Relaxed structures: Mg2Ru2P

In Mg2Ru2P, every Ru atom was replaced by Rh, Os or Ir. Each began in the structure of Mg2Ru2P, and the atoms and the lattice relaxed within its symmetry.

Mg2Ru2P (P4/mbm), relaxed in TM (VASP):
{"group": "P4/mbm", "cell": {"a": 5.997, "c": 4.317}, "sites": [["Mg", "4g", 0.1635, 0.6635, 0], ["P", "2b", 0, 0, 0.5], ["Ru", "4h", 0.1524, 0.3476, 0.5]]}

Mg2Ru2P (P4/mbm), relaxed in HSE06 (our DFT code):
{"group": "P4/mbm", "cell": {"a": 5.977, "c": 4.318}, "sites": [["Mg", "4g", 0.1637, 0.6637, 0], ["P", "2b", 0, 0, 0.5], ["Ru", "4h", 0.1536, 0.3464, 0.5]]}

Mg2Ru2P (P4/mbm), relaxed in HSEsol (our DFT code):
{"group": "P4/mbm", "cell": {"a": 5.942, "c": 4.292}, "sites": [["Mg", "4g", 0.1638, 0.6638, 0], ["P", "2b", 0, 0, 0.5], ["Ru", "4h", 0.1532, 0.3468, 0.5]]}

Mg2Rh2P (P4/mbm), unstable to distortion according to a learned potential, relaxed in PBEsol (our DFT code):
{"group": "P4/mbm", "cell": {"a": 6.024, "c": 4.295}, "sites": [["Mg", "4g", 0.163, 0.663, 0], ["P", "2b", 0, 0, 0.5], ["Rh", "4h", 0.1581, 0.3419, 0.5]]}

Mg2Rh2P (P4/mbm), unstable to distortion according to a learned potential, relaxed in r2SCAN+SOC (our DFT code):
{"group": "P4/mbm", "cell": {"a": 6.053, "c": 4.292}, "sites": [["Mg", "4g", 0.1625, 0.6625, 0], ["P", "2b", 0, 0, 0.5], ["Rh", "4h", 0.1586, 0.3414, 0.5]]}

Mg2Rh2P (P4/mbm), unstable to distortion according to a learned potential, relaxed in TM (VASP):
{"group": "P4/mbm", "cell": {"a": 6.043, "c": 4.273}, "sites": [["Mg", "4g", 0.1626, 0.6626, 0], ["P", "2b", 0, 0, 0.5], ["Rh", "4h", 0.1579, 0.3421, 0.5]]}

Mg2Rh2P (P4/mbm), unstable to distortion according to a learned potential, relaxed in HSE06 (our DFT code):
{"group": "P4/mbm", "cell": {"a": 6.018, "c": 4.305}, "sites": [["Mg", "4g", 0.1635, 0.6635, 0], ["P", "2b", 0, 0, 0.5], ["Rh", "4h", 0.1596, 0.3404, 0.5]]}

Mg2Rh2P (P4/mbm), unstable to distortion according to a learned potential, relaxed in HSEsol (our DFT code):
{"group": "P4/mbm", "cell": {"a": 5.976, "c": 4.281}, "sites": [["Mg", "4g", 0.1636, 0.6636, 0], ["P", "2b", 0, 0, 0.5], ["Rh", "4h", 0.1592, 0.3408, 0.5]]}

Mg2Os2P (P4/mbm), relaxed in PBEsol (our DFT code):
{"group": "P4/mbm", "cell": {"a": 6.001, "c": 4.431}, "sites": [["Mg", "4g", 0.1649, 0.6649, 0], ["Os", "4h", 0.1468, 0.3532, 0.5], ["P", "2b", 0, 0, 0.5]]}

Mg2Os2P (P4/mbm), relaxed in r2SCAN+SOC (our DFT code):
{"group": "P4/mbm", "cell": {"a": 6.014, "c": 4.447}, "sites": [["Mg", "4g", 0.1646, 0.6646, 0], ["Os", "4h", 0.1466, 0.3534, 0.5], ["P", "2b", 0, 0, 0.5]]}

Mg2Os2P (P4/mbm), relaxed in TM (VASP):
{"group": "P4/mbm", "cell": {"a": 6.004, "c": 4.408}, "sites": [["Mg", "4g", 0.1646, 0.6646, 0], ["Os", "4h", 0.1469, 0.3531, 0.5], ["P", "2b", 0, 0, 0.5]]}

Mg2Os2P (P4/mbm), relaxed in HSE06 (our DFT code):
{"group": "P4/mbm", "cell": {"a": 5.986, "c": 4.447}, "sites": [["Mg", "4g", 0.1652, 0.6652, 0], ["Os", "4h", 0.1467, 0.3533, 0.5], ["P", "2b", 0, 0, 0.5]]}

Mg2Os2P (P4/mbm), relaxed in HSEsol (our DFT code):
{"group": "P4/mbm", "cell": {"a": 5.956, "c": 4.421}, "sites": [["Mg", "4g", 0.1651, 0.6651, 0], ["Os", "4h", 0.1467, 0.3533, 0.5], ["P", "2b", 0, 0, 0.5]]}

Mg2Ir2P (P4/mbm), unstable to distortion according to a learned potential, relaxed in PBEsol (our DFT code):
{"group": "P4/mbm", "cell": {"a": 6.04, "c": 4.361}, "sites": [["Ir", "4h", 0.1548, 0.3452, 0.5], ["Mg", "4g", 0.163, 0.663, 0], ["P", "2b", 0, 0, 0.5]]}

Mg2Ir2P (P4/mbm), unstable to distortion according to a learned potential, relaxed in r2SCAN+SOC (our DFT code):
{"group": "P4/mbm", "cell": {"a": 6.064, "c": 4.357}, "sites": [["Ir", "4h", 0.1549, 0.3451, 0.5], ["Mg", "4g", 0.1623, 0.6623, 0], ["P", "2b", 0, 0, 0.5]]}

Mg2Ir2P (P4/mbm), unstable to distortion according to a learned potential, relaxed in TM (VASP):
{"group": "P4/mbm", "cell": {"a": 6.044, "c": 4.343}, "sites": [["Ir", "4h", 0.1549, 0.3451, 0.5], ["Mg", "4g", 0.1627, 0.6627, 0], ["P", "2b", 0, 0, 0.5]]}

Mg2Ir2P (P4/mbm), unstable to distortion according to a learned potential, relaxed in HSE06 (our DFT code):
{"group": "P4/mbm", "cell": {"a": 6.013, "c": 4.405}, "sites": [["Ir", "4h", 0.1561, 0.3439, 0.5], ["Mg", "4g", 0.1637, 0.6637, 0], ["P", "2b", 0, 0, 0.5]]}

Mg2Ir2P (P4/mbm), unstable to distortion according to a learned potential, relaxed in HSEsol (our DFT code):
{"group": "P4/mbm", "cell": {"a": 5.978, "c": 4.381}, "sites": [["Ir", "4h", 0.1558, 0.3442, 0.5], ["Mg", "4g", 0.1638, 0.6638, 0], ["P", "2b", 0, 0, 0.5]]}
